Relaxed structures: LiLa2AuO2Te2

Superlattices of LiLa2AuO2Te2 and LiLa2AuO2S2 were built with (100) interfaces. Each has n planes of Te and then n of S, and n was varied. Each stands free: its atoms and lattice relaxed, so the two kinds of layer share one in-plane lattice. The two pure crystals are given unstrained, in the same structure.

LiLa2AuO2Te2 (P-4m2), relaxed in vdW-DF2 (VASP):
{"group": "P-4m2", "cell": {"a": 4.334, "c": 10.225}, "sites": [["Au", "1b", 0.5, 0.5, 0], ["La", "2g", 0, 0.5, 0.3845], ["Li", "1a", 0, 0, 0], ["O", "1c", 0.5, 0.5, 0.5], ["O", "1d", 0, 0, 0.5], ["Te", "2g", 0, 0.5, 0.8066]]}

LiLa2AuO2TeS (Pmm2), 1 + 1 superlattice, relaxed in vdW-DF2 (VASP):
{"group": "Pmm2", "cell": {"a": 4.213, "b": 4.282, "c": 9.698}, "sites": [["Au", "1d", 0.5, 0.5, 0.9724], ["La", "1b", 0, 0.5, 0.6413], ["La", "1c", 0.5, 0, 0.3902], ["Li", "1a", 0, 0, 0.9753], ["O", "1a", 0, 0, 0.5143], ["O", "1d", 0.5, 0.5, 0.5146], ["S", "1c", 0.5, 0, 0.8079], ["Te", "1b", 0, 0.5, 0.1839]]}

LiLa2AuO2TeS (Pmm2), 1 + 1 superlattice, relaxed in r2SCAN (VASP):
{"group": "Pmm2", "cell": {"a": 4.12, "b": 4.177, "c": 9.238}, "sites": [["Au", "1d", 0.5, 0.5, 0.9681], ["La", "1b", 0, 0.5, 0.6443], ["La", "1c", 0.5, 0, 0.3862], ["Li", "1a", 0, 0, 0.9778], ["O", "1a", 0, 0, 0.5142], ["O", "1d", 0.5, 0.5, 0.5151], ["S", "1c", 0.5, 0, 0.8147], ["Te", "1b", 0, 0.5, 0.1795]]}

LiLa2AuO2TeS (Pm), 2 + 2 superlattice, relaxed in r2SCAN (VASP):
{"group": "Pm", "cell": {"a": 8.328, "b": 4.161, "c": 9.287, "beta": 90.79}, "sites": [["Au", "1b", 0.2315, 0.5, 0.9425], ["Au", "1b", 0.7289, 0.5, 0.0618], ["La", "1a", 0.2492, 0, 0.6311], ["La", "1a", 0.7613, 0, 0.6228], ["La", "1b", 0.0025, 0.5, 0.3681], ["La", "1b", 0.4998, 0.5, 0.3759], ["Li", "1a", 0.5222, 0, 0.0205], ["Li", "1a", 0.9746, 0, 0.9787], ["O", "1a", 0.0061, 0, 0.4983], ["O", "1a", 0.5015, 0, 0.5013], ["O", "1b", 0.2522, 0.5, 0.5052], ["O", "1b", 0.7549, 0.5, 0.4933], ["S", "1a", 0.766, 0, 0.1942], ["S", "1b", 0.9766, 0.5, 0.8128], ["Te", "1a", 0.2465, 0, 0.1688], ["Te", "1b", 0.5262, 0.5, 0.8247]]}

LiLa2AuO2S2 (P-4m2), unstable to distortion according to a learned potential, relaxed in vdW-DF2 (VASP):
{"group": "P-4m2", "cell": {"a": 4.149, "c": 9.197}, "sites": [["Au", "1b", 0.5, 0.5, 0], ["La", "2g", 0, 0.5, 0.3631], ["Li", "1a", 0, 0, 0], ["O", "1c", 0.5, 0.5, 0.5], ["O", "1d", 0, 0, 0.5], ["S", "2g", 0, 0.5, 0.8165]]}
